Relaxed structures: NbNi9Si2

In NbNi9Si2, one Si atom in 8 was replaced by Ge or Sb. All runs used one cell of 48 atoms, in which the atoms and the lattice relaxed.

NbNi9Si2 (P4/mmm), relaxed in N12 (VASP):
{"group": "P4/mmm", "cell": {"a": 3.548, "c": 10.483}, "sites": [["Nb", "1a", 0, 0, 0], ["Ni", "1c", 0.5, 0.5, 0], ["Ni", "2e", 0, 0.5, 0.5], ["Ni", "2h", 0.5, 0.5, 0.3372], ["Ni", "4i", 0, 0.5, 0.175], ["Si", "2g", 0, 0, 0.341]]}

Ge substituting for Si in NbNi9Si2 (P4/mmm), 1 in 8, relaxed in r2SCAN (our DFT code):
{"group": "I4mm", "cell": {"a": 7.096, "c": 20.997}, "sites": [["Ge", "2a", 0, 0, 0.1703], ["Nb", "2a", 0, 0, 0.4997], ["Nb", "2a", 0, 0, 0.9999], ["Nb", "4b", 0, 0.5, 0.4996], ["Ni", "8c", 0.2469, 0.2469, 0.669], ["Ni", "8c", 0.2499, 0.2499, 0.8313], ["Ni", "8c", 0.25, 0.25, 0.9997], ["Ni", "8d", 0, 0.2494, 0.7505], ["Ni", "8d", 0, 0.2496, 0.5875], ["Ni", "8d", 0, 0.2498, 0.9119], ["Ni", "8d", 0, 0.2499, 0.4119], ["Ni", "8d", 0, 0.2529, 0.0872], ["Ni", "8d", 0, 0.2532, 0.251], ["Si", "2a", 0, 0, 0.3296], ["Si", "2a", 0, 0, 0.6704], ["Si", "2a", 0, 0, 0.8298], ["Si", "4b", 0, 0.5, 0.1706], ["Si", "4b", 0, 0.5, 0.33]]}

Ge substituting for Si in NbNi9Si2 (P4/mmm), 1 in 8, relaxed in PBEsol (our DFT code):
{"group": "I4mm", "cell": {"a": 7.077, "c": 20.98}, "sites": [["Ge", "2a", 0, 0, 0.1702], ["Nb", "2a", 0, 0, 0.4997], ["Nb", "2a", 0, 0, 0], ["Nb", "4b", 0, 0.5, 0.4996], ["Ni", "8c", 0.247, 0.247, 0.6688], ["Ni", "8c", 0.2499, 0.2499, 0.8315], ["Ni", "8c", 0.25, 0.25, 0.9997], ["Ni", "8d", 0, 0.2494, 0.7505], ["Ni", "8d", 0, 0.2496, 0.5871], ["Ni", "8d", 0, 0.2498, 0.9124], ["Ni", "8d", 0, 0.2499, 0.4123], ["Ni", "8d", 0, 0.2527, 0.0869], ["Ni", "8d", 0, 0.253, 0.2509], ["Si", "2a", 0, 0, 0.3297], ["Si", "2a", 0, 0, 0.6703], ["Si", "2a", 0, 0, 0.8299], ["Si", "4b", 0, 0.5, 0.1705], ["Si", "4b", 0, 0.5, 0.3301]]}

Ge substituting for Si in NbNi9Si2 (P4/mmm), 1 in 8, relaxed in N12 (VASP):
{"group": "I4mm", "cell": {"a": 7.102, "c": 20.999}, "sites": [["Ge", "2a", 0, 0, 0.1702], ["Nb", "2a", 0, 0, 0], ["Nb", "2a", 0, 0, 0.4998], ["Nb", "4b", 0, 0.5, 0.4996], ["Ni", "8c", 0.2477, 0.2477, 0.6686], ["Ni", "8c", 0.2499, 0.2499, 0.8316], ["Ni", "8c", 0.25, 0.25, 0.9998], ["Ni", "8d", 0, 0.2495, 0.7504], ["Ni", "8d", 0, 0.2497, 0.587], ["Ni", "8d", 0, 0.2498, 0.9125], ["Ni", "8d", 0, 0.2499, 0.4125], ["Ni", "8d", 0, 0.2522, 0.0869], ["Ni", "8d", 0, 0.2525, 0.2507], ["Si", "2a", 0, 0, 0.3294], ["Si", "2a", 0, 0, 0.6705], ["Si", "2a", 0, 0, 0.8297], ["Si", "4b", 0, 0.5, 0.1706], ["Si", "4b", 0, 0.5, 0.3299]]}

Sb substituting for Si in NbNi9Si2 (P4/mmm), 1 in 8, relaxed in r2SCAN (our DFT code):
{"group": "I4mm", "cell": {"a": 7.126, "c": 21.075}, "sites": [["Nb", "2a", 0, 0, 0.4994], ["Nb", "2a", 0, 0, 0], ["Nb", "4b", 0, 0.5, 0.498], ["Ni", "8c", 0.242, 0.242, 0.669], ["Ni", "8c", 0.2491, 0.2491, 0.832], ["Ni", "8c", 0.2499, 0.2499, 0.499], ["Ni", "8d", 0, 0.2481, 0.7513], ["Ni", "8d", 0, 0.2489, 0.5864], ["Ni", "8d", 0, 0.249, 0.912], ["Ni", "8d", 0, 0.2492, 0.4117], ["Ni", "8d", 0, 0.2588, 0.0854], ["Ni", "8d", 0, 0.2595, 0.2532], ["Sb", "2a", 0, 0, 0.1701], ["Si", "2a", 0, 0, 0.3296], ["Si", "2a", 0, 0, 0.6705], ["Si", "2a", 0, 0, 0.8299], ["Si", "4b", 0, 0.5, 0.171], ["Si", "4b", 0, 0.5, 0.3314]]}

Sb substituting for Si in NbNi9Si2 (P4/mmm), 1 in 8, relaxed in PBEsol (our DFT code):
{"group": "I4mm", "cell": {"a": 7.105, "c": 21.06}, "sites": [["Nb", "2a", 0, 0, 0.4994], ["Nb", "2a", 0, 0, 0.9999], ["Nb", "4b", 0, 0.5, 0.4981], ["Ni", "8c", 0.2421, 0.2421, 0.6688], ["Ni", "8c", 0.2492, 0.2492, 0.8321], ["Ni", "8c", 0.2499, 0.2499, 0.4991], ["Ni", "8d", 0, 0.2483, 0.7513], ["Ni", "8d", 0, 0.249, 0.586], ["Ni", "8d", 0, 0.249, 0.9124], ["Ni", "8d", 0, 0.2493, 0.4121], ["Ni", "8d", 0, 0.2583, 0.0851], ["Ni", "8d", 0, 0.2591, 0.253], ["Sb", "2a", 0, 0, 0.1699], ["Si", "2a", 0, 0, 0.3297], ["Si", "2a", 0, 0, 0.6705], ["Si", "2a", 0, 0, 0.83], ["Si", "4b", 0, 0.5, 0.1708], ["Si", "4b", 0, 0.5, 0.3315]]}

Sb substituting for Si in NbNi9Si2 (P4/mmm), 1 in 8, relaxed in N12 (VASP):
{"group": "I4mm", "cell": {"a": 7.128, "c": 21.079}, "sites": [["Nb", "2a", 0, 0, 0.0001], ["Nb", "2a", 0, 0, 0.4995], ["Nb", "4b", 0, 0.5, 0.4982], ["Ni", "8c", 0.2425, 0.2425, 0.6685], ["Ni", "8c", 0.2492, 0.2492, 0.8323], ["Ni", "8c", 0.25, 0.25, 0.4991], ["Ni", "8d", 0, 0.2481, 0.7513], ["Ni", "8d", 0, 0.249, 0.9126], ["Ni", "8d", 0, 0.2491, 0.5858], ["Ni", "8d", 0, 0.2493, 0.4123], ["Ni", "8d", 0, 0.2578, 0.0852], ["Ni", "8d", 0, 0.2587, 0.2528], ["Sb", "2a", 0, 0, 0.1701], ["Si", "2a", 0, 0, 0.3294], ["Si", "2a", 0, 0, 0.6705], ["Si", "2a", 0, 0, 0.8299], ["Si", "4b", 0, 0.5, 0.171], ["Si", "4b", 0, 0.5, 0.3312]]}
